Relaxed structures: Li2Co3F8

In Li2Co3F8, every Li atom was replaced by Na, Cu or Ag. Each began in the structure of Li2Co3F8, and the atoms and the lattice relaxed within its symmetry.

Li2Co3F8 (R-3m), spin-polarized, unstable to distortion according to a learned potential, relaxed in rev-vdW-DF2 (VASP):
{"group": "R-3m", "cell": {"a": 5.883, "c": 14.926}, "sites": [["Co", "9e", 0, 0.5, 0], ["F", "6c", 0, 0, 0.4082], ["F", "18h", 0.0134, 0.5067, 0.4118], ["Li", "6c", 0, 0, 0.1394]]}
